Relaxed structures: ZnSnO3

In ZnSnO3, one Zn atom in 8 was replaced by Te, Pt or Pb. All runs used one cell of 40 atoms, in which the atoms and the lattice relaxed.

ZnSnO3 (R-3), relaxed in r2SCANh:
{"group": "R-3", "cell": {"a": 5.281, "c": 14.032}, "sites": [["O", "18f", 0.0078, 0.7014, 0.2521], ["Sn", "6c", 0, 0, 0.3501], ["Zn", "6c", 0, 0, 0.1354]]}

Te substituting for Zn in ZnSnO3 (R-3), 1 in 8, relaxed in HSE06:
{"group": "R3", "cell": {"a": 10.73, "c": 14.436}, "sites": [["O", "9b", 0.0051, 0.3226, 0.0767], ["O", "9b", 0.0077, 0.6731, 0.5957], ["O", "9b", 0.0138, 0.8273, 0.0847], ["O", "9b", 0.0298, 0.2169, 0.5742], ["O", "9b", 0.1575, 0.0105, 0.2551], ["O", "9b", 0.1639, 0.0057, 0.9292], ["O", "9b", 0.1656, 0.668, 0.4231], ["O", "9b", 0.1746, 0.1506, 0.4167], ["Sn", "3a", 0, 0, 0.3435], ["Sn", "3a", 0, 0, 0.6023], ["Sn", "9b", 0.0035, 0.5071, 0.3493], ["Sn", "9b", 0.1654, 0.3334, 0.9907], ["Te", "3a", 0, 0, 0.8478], ["Zn", "3a", 0, 0, 0.1222], ["Zn", "9b", 0.0119, 0.5051, 0.8707], ["Zn", "9b", 0.0157, 0.5048, 0.1286]]}

Te substituting for Zn in ZnSnO3 (R-3), 1 in 8, relaxed in PBEsol:
{"group": "R3", "cell": {"a": 10.756, "c": 14.319}, "sites": [["O", "9b", 0.0072, 0.3243, 0.0794], ["O", "9b", 0.0096, 0.6755, 0.5931], ["O", "9b", 0.0139, 0.828, 0.0859], ["O", "9b", 0.0268, 0.2135, 0.5746], ["O", "9b", 0.1556, 0.0094, 0.2533], ["O", "9b", 0.1677, 0.1631, 0.7548], ["O", "9b", 0.1694, 0.0073, 0.9268], ["O", "9b", 0.1759, 0.1529, 0.4185], ["Sn", "3a", 0, 0, 0.3454], ["Sn", "3a", 0, 0, 0.6026], ["Sn", "9b", 0.003, 0.5054, 0.3502], ["Sn", "9b", 0.1662, 0.3339, 0.9896], ["Te", "3a", 0, 0, 0.8452], ["Zn", "3a", 0, 0, 0.1271], ["Zn", "9b", 0.0112, 0.5053, 0.87], ["Zn", "9b", 0.0149, 0.5043, 0.1304]]}

Te substituting for Zn in ZnSnO3 (R-3), 1 in 8, relaxed in r2SCAN:
{"group": "R3", "cell": {"a": 10.744, "c": 14.366}, "sites": [["O", "9b", 0.0062, 0.3236, 0.0781], ["O", "9b", 0.0085, 0.6743, 0.5944], ["O", "9b", 0.014, 0.8278, 0.0854], ["O", "9b", 0.0279, 0.2155, 0.5745], ["O", "9b", 0.1565, 0.0099, 0.254], ["O", "9b", 0.1668, 0.6696, 0.4227], ["O", "9b", 0.1669, 0.0066, 0.9282], ["O", "9b", 0.175, 0.1516, 0.4177], ["Sn", "3a", 0, 0, 0.3443], ["Sn", "3a", 0, 0, 0.6006], ["Sn", "9b", 0.0032, 0.5061, 0.3497], ["Sn", "9b", 0.1658, 0.3337, 0.9902], ["Te", "3a", 0, 0, 0.8461], ["Zn", "3a", 0, 0, 0.1256], ["Zn", "9b", 0.0116, 0.5054, 0.8699], ["Zn", "9b", 0.0153, 0.5043, 0.1298]]}

Te substituting for Zn in ZnSnO3 (R-3), 1 in 8, relaxed in r2SCANh:
{"group": "R3", "cell": {"a": 10.708, "c": 14.337}, "sites": [["O", "9b", 0.006, 0.3232, 0.0777], ["O", "9b", 0.0082, 0.6738, 0.5947], ["O", "9b", 0.0141, 0.8278, 0.0851], ["O", "9b", 0.0285, 0.2166, 0.5746], ["O", "9b", 0.1568, 0.0101, 0.2543], ["O", "9b", 0.1654, 0.0063, 0.9286], ["O", "9b", 0.1656, 0.669, 0.4229], ["O", "9b", 0.1748, 0.151, 0.4175], ["Sn", "3a", 0, 0, 0.3441], ["Sn", "3a", 0, 0, 0.6005], ["Sn", "9b", 0.0031, 0.5065, 0.3497], ["Sn", "9b", 0.1657, 0.3336, 0.9902], ["Te", "3a", 0, 0, 0.8468], ["Zn", "3a", 0, 0, 0.1255], ["Zn", "9b", 0.0116, 0.5053, 0.8696], ["Zn", "9b", 0.0155, 0.5045, 0.1295]]}

Pt substituting for Zn in ZnSnO3 (R-3), 1 in 8, relaxed in HSE06:
40
Lattice="0.1039 6.5686 5.1614 -5.213 2.8077 -4.6531 -5.2293 -2.9398 4.5839" pbc="T T T"
Zn -5.284 2.774 -2.796
O -4.345 1.724 -1.082
O -6.713 3.012 -1.048
O -4.315 4.627 -0.759
Sn -7.772 1.498 -0.108
Sn -2.537 1.517 -0.125
Sn -5.155 6.191 0.207
Sn -5.156 3.088 0.339
O -8.681 -0.002 1.028
O -3.434 0.006 0.994
O -6.195 1.584 1.265
O -0.986 1.637 1.267
O -3.373 2.873 1.311
O -5.959 4.674 1.331
O -8.609 2.862 1.352
O -3.567 6.358 1.577
O -5.998 7.562 1.608
Zn -5.226 -0.098 1.918
Zn -7.776 4.548 2.074
Zn -2.636 4.648 2.117
Zn -7.749 1.749 3
Zn -2.508 1.835 3.014
Zn -5.066 6.563 3.329
O -6.762 0.068 3.497
O -4.233 -0.872 3.574
O -4.318 1.805 3.812
O -7.014 3.614 3.78
O -1.739 3.587 3.876
O -9.413 4.811 3.897
O -4.129 4.864 3.875
O -6.891 6.444 4.118
O -1.665 6.445 4.098
Sn -5.219 3.334 4.688
Sn -5.172 0.236 4.949
Sn -7.816 4.97 5.23
Sn -2.563 4.954 5.265
O -6.191 1.774 5.667
O -3.636 3.387 6.199
O -5.985 4.743 6.178
Pt -5.198 3.461 7.575

Pt substituting for Zn in ZnSnO3 (R-3), 1 in 8, relaxed in PBEsol:
40
Lattice="0.1232 6.5612 5.0731 -5.2488 2.845 -4.6436 -5.2286 -2.9756 4.5355" pbc="T T T"
Zn -5.32 2.811 -2.799
O -4.379 1.717 -1.11
O -6.736 3.026 -1.104
O -4.337 4.627 -0.837
Sn -7.801 1.5 -0.165
Sn -2.552 1.53 -0.158
Sn -5.17 6.215 0.124
Sn -5.182 3.104 0.314
O -8.704 0.015 1.026
O -3.444 0.029 1.007
O -6.23 1.591 1.249
O -1.008 1.635 1.274
O -8.626 2.882 1.298
O -3.381 2.902 1.278
O -5.974 4.713 1.306
O -3.59 6.371 1.535
O -5.996 7.61 1.533
Zn -5.241 -0.076 1.877
Zn -7.798 4.56 2.013
Zn -2.656 4.656 2.071
Zn -7.753 1.727 2.925
Zn -2.488 1.819 2.955
Zn -5.06 6.557 3.224
O -6.76 0.053 3.417
O -4.266 -0.961 3.512
O -4.316 1.75 3.706
O -7.035 3.577 3.693
O -1.736 3.563 3.793
O -9.408 4.813 3.754
O -4.11 4.858 3.767
O -6.887 6.415 3.989
O -1.665 6.43 3.977
Sn -5.21 3.308 4.577
Sn -5.172 0.202 4.9
Sn -2.549 4.948 5.197
Sn -7.817 4.957 5.15
O -6.2 1.762 5.606
O -3.615 3.355 6.113
O -5.954 4.75 6.093
Pt -5.175 3.437 7.46

Pt substituting for Zn in ZnSnO3 (R-3), 1 in 8, relaxed in r2SCAN:
40
Lattice="0.1118 6.5545 5.0968 -5.2345 2.8384 -4.6491 -5.2251 -2.9633 4.5564" pbc="T T T"
Zn -5.304 2.807 -2.788
O -4.366 1.721 -1.099
O -6.726 3.026 -1.081
O -4.326 4.624 -0.812
Sn -7.788 1.504 -0.144
Sn -2.55 1.526 -0.145
Sn -5.165 6.203 0.147
Sn -5.171 3.099 0.322
O -8.693 0.014 1.023
O -3.439 0.022 1.006
O -6.215 1.59 1.252
O -0.998 1.634 1.265
O -8.62 2.881 1.315
O -3.38 2.89 1.288
O -5.968 4.699 1.31
O -3.583 6.364 1.542
O -5.998 7.593 1.548
Zn -5.232 -0.084 1.897
Zn -7.789 4.56 2.04
Zn -2.648 4.653 2.095
Zn -7.745 1.732 2.947
Zn -2.499 1.819 2.968
Zn -5.065 6.551 3.245
O -6.76 0.05 3.445
O -4.241 -0.916 3.534
O -4.318 1.77 3.745
O -7.022 3.588 3.721
O -1.734 3.567 3.815
O -9.403 4.799 3.803
O -4.12 4.854 3.804
O -6.893 6.422 4.023
O -1.683 6.427 4.015
Sn -5.214 3.314 4.618
Sn -5.17 0.213 4.916
Sn -2.555 4.943 5.216
Sn -7.816 4.958 5.172
O -6.209 1.759 5.611
O -3.615 3.362 6.131
O -5.971 4.745 6.113
Pt -5.185 3.435 7.502

Pb substituting for Zn in ZnSnO3 (R-3), 1 in 8, relaxed in HSE06:
{"group": "R3", "cell": {"a": 10.714, "c": 14.322}, "sites": [["O", "9b", 0.0047, 0.3525, 0.7495], ["O", "9b", 0.0098, 0.8318, 0.0736], ["O", "9b", 0.0157, 0.1748, 0.5856], ["O", "9b", 0.0178, 0.677, 0.5854], ["O", "9b", 0.1307, 0.4519, 0.5845], ["O", "9b", 0.1501, 0.0023, 0.2546], ["O", "9b", 0.1562, 0.1558, 0.741], ["O", "9b", 0.1727, 0.6838, 0.0813], ["Pb", "3a", 0, 0, 0.8748], ["Sn", "3a", 0, 0, 0.3495], ["Sn", "3a", 0, 0, 0.6487], ["Sn", "9b", 0.0027, 0.4993, 0.3485], ["Sn", "9b", 0.1687, 0.8302, 0.9873], ["Zn", "3a", 0, 0, 0.136], ["Zn", "9b", 0.0069, 0.5006, 0.1342], ["Zn", "9b", 0.165, 0.3338, 0.2048]]}

Pb substituting for Zn in ZnSnO3 (R-3), 1 in 8, relaxed in PBEsol:
{"group": "R3", "cell": {"a": 10.745, "c": 14.19}, "sites": [["O", "9b", 0.0037, 0.3534, 0.7508], ["O", "9b", 0.0109, 0.8329, 0.0751], ["O", "9b", 0.0155, 0.1759, 0.5845], ["O", "9b", 0.0176, 0.6785, 0.584], ["O", "9b", 0.1314, 0.4515, 0.5825], ["O", "9b", 0.1487, 0.0009, 0.253], ["O", "9b", 0.1562, 0.1546, 0.7432], ["O", "9b", 0.1716, 0.6839, 0.0832], ["Pb", "3a", 0, 0, 0.8765], ["Sn", "3a", 0, 0, 0.351], ["Sn", "3a", 0, 0, 0.6477], ["Sn", "9b", 0.0028, 0.4994, 0.3499], ["Sn", "9b", 0.1685, 0.8297, 0.9857], ["Zn", "3a", 0, 0, 0.1369], ["Zn", "9b", 0.0067, 0.5006, 0.1342], ["Zn", "9b", 0.1652, 0.3338, 0.2033]]}

Pb substituting for Zn in ZnSnO3 (R-3), 1 in 8, relaxed in r2SCAN:
{"group": "R3", "cell": {"a": 10.731, "c": 14.227}, "sites": [["O", "9b", 0.0039, 0.3531, 0.7501], ["O", "9b", 0.0102, 0.8327, 0.074], ["O", "9b", 0.0152, 0.1749, 0.5853], ["O", "9b", 0.0176, 0.6779, 0.5845], ["O", "9b", 0.1299, 0.4506, 0.583], ["O", "9b", 0.1492, 0.0013, 0.2537], ["O", "9b", 0.1562, 0.1554, 0.7426], ["O", "9b", 0.1718, 0.6837, 0.0823], ["Pb", "3a", 0, 0, 0.8773], ["Sn", "3a", 0, 0, 0.3505], ["Sn", "3a", 0, 0, 0.6488], ["Sn", "9b", 0.0029, 0.4992, 0.3493], ["Sn", "9b", 0.1686, 0.8297, 0.9862], ["Zn", "3a", 0, 0, 0.137], ["Zn", "9b", 0.0065, 0.5005, 0.1345], ["Zn", "9b", 0.165, 0.3341, 0.2034]]}

Pb substituting for Zn in ZnSnO3 (R-3), 1 in 8, relaxed in r2SCANh:
{"group": "R3", "cell": {"a": 10.694, "c": 14.196}, "sites": [["O", "9b", 0.0041, 0.3533, 0.7499], ["O", "9b", 0.0101, 0.8326, 0.0736], ["O", "9b", 0.0152, 0.1746, 0.5856], ["O", "9b", 0.0176, 0.6778, 0.5847], ["O", "9b", 0.1293, 0.4502, 0.5831], ["O", "9b", 0.1492, 0.0015, 0.2539], ["O", "9b", 0.1561, 0.1557, 0.7425], ["O", "9b", 0.172, 0.6837, 0.082], ["Pb", "3a", 0, 0, 0.8775], ["Sn", "3a", 0, 0, 0.3505], ["Sn", "3a", 0, 0, 0.6492], ["Sn", "9b", 0.0029, 0.4991, 0.3491], ["Sn", "9b", 0.1686, 0.8297, 0.9862], ["Zn", "3a", 0, 0, 0.1372], ["Zn", "9b", 0.0064, 0.5005, 0.1348], ["Zn", "9b", 0.1649, 0.3342, 0.2031]]}
